Crystal record: NaLiCrO4 (Cmcm)

This crystal was modelled from Na2CrO4 (Cmcm) by replacing 50% of the Na by Li in an ordered pattern.

Method
Structure relaxed by PBEsol in the program VASP. Also run on that structure: the hybrid PBE0 (VASP) and TPSS (Quantum ESPRESSO). Relaxed separately: the machine-learned potential PET-OMAD-S.

Computing times, on virtual CPUs of a shared server
Method | k-points | One run
PBEsol (VASP) | 5×5×3 | not given
TPSS (Quantum ESPRESSO) | 5×5×3 | 9.2 min on 8 CPUs
PBE0 (VASP) | 3×3×2 | not given
PET-OMAD-S | n/a | under 1 s on 1 CPU
One run is the wall time to compute the 14-atom cell from scratch, at fixed geometry with those k-points, plus any analysis of its bands, orbitals and charges, which differs between methods.

The properties listed below are for a state with no moment on Cr.

Properties
Property | Method and value
Band gap (eV) | PBEsol gives 2.60, PBE0 gives 4.83, TPSS gives 2.81
Formation energy (eV/atom) | PBEsol gives −2.024
Volume per atom (Å³) | PBEsol gives 12.47, PET-OMAD-S gives 12.51
Bulk modulus (GPa) | PET-OMAD-S gives 44
Harmonic-mean electron mass (m_e) | PBEsol gives 5.438
Harmonic-mean hole mass (m_e) | PBEsol gives 2.87

In PBEsol the gap is indirect; the valence edge is mainly O p; the conduction edge is mainly Cr d and O p.

Stability
At 0 K, PET-OMAD-S finds no imaginary vibration in a supercell of 56 atoms.

Structure
data_NaLiCrO4
_symmetry_space_group_name_H-M 'Cmcm'
_symmetry_Int_Tables_number 63
_cell_length_a 6.083
_cell_length_b 9.026
_cell_length_c 6.357
_cell_angle_alpha 90
_cell_angle_beta 90
_cell_angle_gamma 90
loop_
_atom_site_label
_atom_site_fract_x
_atom_site_fract_y
_atom_site_fract_z
O1 0 0.2372 0.037
O2 0.2151 0.0221 0.25
Li1 0 0.1539 0.75
Na1 0 0.5 0
Cr1 0 0.1344 0.25

Na has 6 O at 2.36 to 2.38 Å; Li has 4 O at 1.97 to 2.06 Å; Cr has 4 O at 1.64 to 1.65 Å.